Magnetic moments of Ni15Al4Ge (P4/mmm)

The starting structure is Materials Project mp-1228288.

VASP relaxed the atoms and the lattice in PBE, with PBE PAW potentials (Al, Ni_pv, Ge_d), a 520 eV cutoff, Gaussian smearing of 0.1 eV and 8×8×2 k-points along the computed cell's own vectors. The spins are collinear and spin–orbit coupling is left out, so no moment has an orbital part. An atom's moment is the part within a sphere round it, so the atoms' moments needn't add up to the cell's.

Computing times, on virtual CPUs of a shared Intel Xeon server
Method | k-points | Work | Runs | Total CPU time
PBE (VASP) | 8×8×2 | 1 cell of 20 atoms, relaxed | 2 | 2 h
A total includes any relaxation, mostly from another method's geometry, and further runs for band edges, spin states, other properties or references, whose cells and meshes can differ.

The PBE formation energy is against the pure elements, each relaxed by the same method, and has no fitted corrections. In a test on known compounds, such values lay typically 0.05 eV per atom from measured enthalpies, and over 0.18 in one case of ten. It doesn't show whether the crystal is stable against other compounds.

Property | Method and value
Net spin moment of the 20-atom cell | PBE gives 3.16 μB
Formation energy | PBE gives −0.401 eV/atom
Volume | PBE gives 11.27 Å³ per atom

In PBE the state given has parallel spins, and no gap or one of under 0.1 eV. Its spins started with sizes of 1.5 μB on Ni. The crystal was relaxed from a start with parallel spins. No other order was tried, so the true one is left open. The relaxation kept the symmetry of the atoms and their starting spins. Any distortions of under 0.02 Å were then averaged out.

The crystal is tetragonal, P4/mmm (No. 123), with a = 3.558 Å, c = 17.796 Å. These and the sites are of the conventional cell, and the computed one has 20 atoms.

Element | Site | Position | Spin moment in PBE (μB)
Al | 2g | 0, 0, 0.2010 | −0.01
Al | 2g | 0, 0, 0.4002 | −0.01
Ni | 1c | 1/2, 1/2, 0 | 0.14
Ni | 2h | 1/2, 1/2, 0.2002 | 0.24
Ni | 2h | 1/2, 1/2, 0.4003 | 0.28
Ni | 4i | 0, 1/2, 0.1005 | 0.18
Ni | 4i | 0, 1/2, 0.3006 | 0.27
Ni | 2e | 0, 1/2, 1/2 | 0.28
Ge | 1a | 0, 0, 0 | −0.02